Relaxed structures: Ca2ThS4

A uniaxial stress strained Ca2ThS4 along [001]. Positive strain is tensile. Indices refer to the conventional cell of the ordered crystal (Cmmm). The atoms and the rest of the lattice relaxed, so that the only stress is the imposed one.

Ca2ThS4 (Cmmm), relaxed in LDA (VASP):
{"group": "Cmmm", "cell": {"a": 7.794, "b": 11.317, "c": 4.073}, "sites": [["Ca", "4e", 0.25, 0.25, 0], ["S", "4g", 0.2365, 0.5, 0], ["S", "4j", 0, 0.257, 0.5], ["Th", "2c", 0, 0.5, 0.5]]}

Ca2ThS4 (Cmmm), relaxed in MS-PBEl (VASP):
{"group": "Cmmm", "cell": {"a": 8.171, "b": 11.703, "c": 4.159}, "sites": [["Ca", "4e", 0.25, 0.25, 0], ["S", "4g", 0.2263, 0.5, 0], ["S", "4j", 0, 0.2622, 0.5], ["Th", "2c", 0, 0.5, 0.5]]}

Ca2ThS4 (Cmmm), -1.5% uniaxial strain along [001], relaxed in r2SCAN (our DFT code):
{"group": "Cmmm", "cell": {"a": 8.069, "b": 11.626, "c": 4.078}, "sites": [["Ca", "4e", 0.25, 0.25, 0], ["S", "4g", 0.2332, 0.5, 0], ["S", "4j", 0, 0.2604, 0.5], ["Th", "2c", 0, 0.5, 0.5]]}

Ca2ThS4 (Cmmm), -1.5% uniaxial strain along [001], relaxed in PBEsol (our DFT code):
{"group": "Cmmm", "cell": {"a": 7.969, "b": 11.481, "c": 4.038}, "sites": [["Ca", "4e", 0.25, 0.25, 0], ["S", "4g", 0.2343, 0.5, 0], ["S", "4j", 0, 0.2593, 0.5], ["Th", "2c", 0, 0.5, 0.5]]}

Ca2ThS4 (Cmmm), -1.5% uniaxial strain along [001], relaxed in LDA (VASP):
{"group": "Cmmm", "cell": {"a": 7.845, "b": 11.345, "c": 4.011}, "sites": [["Ca", "4e", 0.25, 0.25, 0], ["S", "4g", 0.238, 0.5, 0], ["S", "4j", 0, 0.2574, 0.5], ["Th", "2c", 0, 0.5, 0.5]]}

Ca2ThS4 (Cmmm), -1.5% uniaxial strain along [001], relaxed in r2SCAN+D3(BJ)-ATM (our DFT code):
{"group": "Cmmm", "cell": {"a": 8.001, "b": 11.554, "c": 4.063}, "sites": [["Ca", "4e", 0.25, 0.25, 0], ["S", "4g", 0.2356, 0.5, 0], ["S", "4j", 0, 0.2593, 0.5], ["Th", "2c", 0, 0.5, 0.5]]}

Ca2ThS4 (Cmmm), -1.5% uniaxial strain along [001], relaxed in MS-PBEl (VASP):
{"group": "Cmmm", "cell": {"a": 8.209, "b": 11.743, "c": 4.097}, "sites": [["Ca", "4e", 0.25, 0.25, 0], ["S", "4g", 0.2279, 0.5, 0], ["S", "4j", 0, 0.2627, 0.5], ["Th", "2c", 0, 0.5, 0.5]]}

Ca2ThS4 (Cmmm), -3% uniaxial strain along [001], relaxed in r2SCAN (our DFT code):
{"group": "Cmmm", "cell": {"a": 8.112, "b": 11.659, "c": 4.016}, "sites": [["Ca", "4e", 0.25, 0.25, 0], ["S", "4g", 0.2348, 0.5, 0], ["S", "4j", 0, 0.2608, 0.5], ["Th", "2c", 0, 0.5, 0.5]]}

Ca2ThS4 (Cmmm), -3% uniaxial strain along [001], relaxed in PBEsol (our DFT code):
{"group": "Cmmm", "cell": {"a": 8.017, "b": 11.51, "c": 3.976}, "sites": [["Ca", "4e", 0.25, 0.25, 0], ["S", "4g", 0.2359, 0.5, 0], ["S", "4j", 0, 0.2597, 0.5], ["Th", "2c", 0, 0.5, 0.5]]}

Ca2ThS4 (Cmmm), -3% uniaxial strain along [001], relaxed in LDA (VASP):
{"group": "Cmmm", "cell": {"a": 7.898, "b": 11.37, "c": 3.95}, "sites": [["Ca", "4e", 0.25, 0.25, 0], ["S", "4g", 0.2396, 0.5, 0], ["S", "4j", 0, 0.2578, 0.5], ["Th", "2c", 0, 0.5, 0.5]]}

Ca2ThS4 (Cmmm), -3% uniaxial strain along [001], relaxed in r2SCAN+D3(BJ)-ATM (our DFT code):
{"group": "Cmmm", "cell": {"a": 8.047, "b": 11.584, "c": 4.001}, "sites": [["Ca", "4e", 0.25, 0.25, 0], ["S", "4g", 0.2371, 0.5, 0], ["S", "4j", 0, 0.2597, 0.5], ["Th", "2c", 0, 0.5, 0.5]]}

Ca2ThS4 (Cmmm), -3% uniaxial strain along [001], relaxed in MS-PBEl (VASP):
{"group": "Cmmm", "cell": {"a": 8.251, "b": 11.778, "c": 4.035}, "sites": [["Ca", "4e", 0.25, 0.25, 0], ["S", "4g", 0.2295, 0.5, 0], ["S", "4j", 0, 0.2632, 0.5], ["Th", "2c", 0, 0.5, 0.5]]}

Ca2ThS4 (Cmmm), -4.5% uniaxial strain along [001], relaxed in r2SCAN (our DFT code):
{"group": "Cmmm", "cell": {"a": 8.159, "b": 11.688, "c": 3.954}, "sites": [["Ca", "4e", 0.25, 0.25, 0], ["S", "4g", 0.2364, 0.5, 0], ["S", "4j", 0, 0.2612, 0.5], ["Th", "2c", 0, 0.5, 0.5]]}

Ca2ThS4 (Cmmm), -4.5% uniaxial strain along [001], relaxed in PBEsol (our DFT code):
{"group": "Cmmm", "cell": {"a": 8.069, "b": 11.536, "c": 3.915}, "sites": [["Ca", "4e", 0.25, 0.25, 0], ["S", "4g", 0.2375, 0.5, 0], ["S", "4j", 0, 0.2601, 0.5], ["Th", "2c", 0, 0.5, 0.5]]}

Ca2ThS4 (Cmmm), -4.5% uniaxial strain along [001], relaxed in LDA (VASP):
{"group": "Cmmm", "cell": {"a": 7.953, "b": 11.392, "c": 3.889}, "sites": [["Ca", "4e", 0.25, 0.25, 0], ["S", "4g", 0.2411, 0.5, 0], ["S", "4j", 0, 0.2582, 0.5], ["Th", "2c", 0, 0.5, 0.5]]}

Ca2ThS4 (Cmmm), -4.5% uniaxial strain along [001], relaxed in r2SCAN+D3(BJ)-ATM (our DFT code):
{"group": "Cmmm", "cell": {"a": 8.097, "b": 11.61, "c": 3.94}, "sites": [["Ca", "4e", 0.25, 0.25, 0], ["S", "4g", 0.2386, 0.5, 0], ["S", "4j", 0, 0.2601, 0.5], ["Th", "2c", 0, 0.5, 0.5]]}

Ca2ThS4 (Cmmm), -4.5% uniaxial strain along [001], relaxed in MS-PBEl (VASP):
{"group": "Cmmm", "cell": {"a": 8.296, "b": 11.81, "c": 3.972}, "sites": [["Ca", "4e", 0.25, 0.25, 0], ["S", "4g", 0.231, 0.5, 0], ["S", "4j", 0, 0.2636, 0.5], ["Th", "2c", 0, 0.5, 0.5]]}

Ca2ThS4 (Cmmm), -4.5% uniaxial strain along [001], other dimensions held, relaxed in r2SCAN (our DFT code):
{"group": "Cmmm", "cell": {"a": 8.029, "b": 11.589, "c": 3.954}, "sites": [["Ca", "4e", 0.25, 0.25, 0], ["S", "4g", 0.2396, 0.5, 0], ["S", "4j", 0, 0.2598, 0.5], ["Th", "2c", 0, 0.5, 0.5]]}

Ca2ThS4 (Cmmm), -4.5% uniaxial strain along [001], other dimensions held, relaxed in PBEsol (our DFT code):
{"group": "Cmmm", "cell": {"a": 7.926, "b": 11.446, "c": 3.915}, "sites": [["Ca", "4e", 0.25, 0.25, 0], ["S", "4g", 0.2413, 0.5, 0], ["S", "4j", 0, 0.2588, 0.5], ["Th", "2c", 0, 0.5, 0.5]]}

Ca2ThS4 (Cmmm), -4.5% uniaxial strain along [001], other dimensions held, relaxed in LDA (VASP):
{"group": "Cmmm", "cell": {"a": 7.796, "b": 11.319, "c": 3.889}, "sites": [["Ca", "4e", 0.25, 0.25, 0], ["S", "4g", 0.2454, 0.5, 0], ["S", "4j", 0, 0.257, 0.5], ["Th", "2c", 0, 0.5, 0.5]]}

Ca2ThS4 (Cmmm), -4.5% uniaxial strain along [001], other dimensions held, relaxed in r2SCAN+D3(BJ)-ATM (our DFT code):
{"group": "Cmmm", "cell": {"a": 7.959, "b": 11.52, "c": 3.94}, "sites": [["Ca", "4e", 0.25, 0.25, 0], ["S", "4g", 0.2421, 0.5, 0], ["S", "4j", 0, 0.2588, 0.5], ["Th", "2c", 0, 0.5, 0.5]]}

Ca2ThS4 (Cmmm), -4.5% uniaxial strain along [001], other dimensions held, relaxed in MS-PBEl (VASP):
{"group": "Cmmm", "cell": {"a": 8.171, "b": 11.704, "c": 3.972}, "sites": [["Ca", "4e", 0.25, 0.25, 0], ["S", "4g", 0.234, 0.5, 0], ["S", "4j", 0, 0.2621, 0.5], ["Th", "2c", 0, 0.5, 0.5]]}
